Relaxed structures: MgSn

Films of MgSn with (100) faces were cut to different thicknesses. Each has the bulk's composition, and bare surfaces. Indices refer to the conventional cell of the ordered crystal (Pmmn). The in-plane lattice was held at the bulk's, and all atoms relaxed.

MgSn (Pmmn), relaxed in LDA (VASP):
{"group": "Pmmn", "origin": 2, "cell": {"a": 3.544, "b": 5.397, "c": 4.839}, "sites": [["Mg", "2a", 0.25, 0.25, 0.0956], ["Sn", "2b", 0.25, 0.75, 0.4052]]}

The (100) surface of MgSn (Pmmn), 5.3 Å film, relaxed in LDA (VASP):
6
Lattice="5.3967 0 0 0 4.8386 0 0 0 16.5443" pbc="T T F"
Mg 2.698 0.56 6.62
Sn 0 1.856 6.702
Sn 2.698 2.973 8.272
Mg 0 4.296 8.272
Sn 0 1.856 9.842
Mg 2.698 0.56 9.924

The (100) surface of MgSn (Pmmn), 7.1 Å film, relaxed in LDA (VASP):
8
Lattice="5.3967 0 0 0 4.8386 0 0 0 18.3164" pbc="T T F"
Sn 0 1.304 6.099
Mg 2.698 0.985 7.177
Mg 0 3.751 7.454
Sn 0 1.436 9.156
Sn 2.698 3.403 9.161
Mg 2.698 1.087 10.863
Mg 0 3.854 11.14
Sn 2.698 3.535 12.217

The (100) surface of MgSn (Pmmn), 8.9 Å film, relaxed in LDA (VASP):
10
Lattice="5.3967 0 0 0 4.8386 0 0 0 20.0885" pbc="T T F"
Mg 2.698 0.508 6.575
Sn 0 1.939 6.579
Sn 2.698 2.876 8.183
Mg 0 4.368 8.221
Mg 2.698 0.456 10.044
Sn 0 1.939 10.044
Sn 2.698 2.876 11.906
Mg 0 4.368 11.868
Mg 2.698 0.508 13.514
Sn 0 1.939 13.509

The (100) surface of MgSn (Pmmn), 10.6 Å film, relaxed in LDA (VASP):
12
Lattice="5.3967 0 0 0 4.8386 0 0 0 21.8607" pbc="T T F"
Sn 0 1.762 6.54
Mg 2.698 0.529 6.741
Mg 0 4.216 8.054
Sn 2.698 2.916 8.431
Sn 0 1.808 9.719
Mg 2.698 0.545 10.28
Mg 0 4.293 11.58
Sn 2.698 3.03 12.141
Sn 0 1.922 13.43
Mg 2.698 0.623 13.807
Mg 0 4.309 15.12
Sn 2.698 3.077 15.321
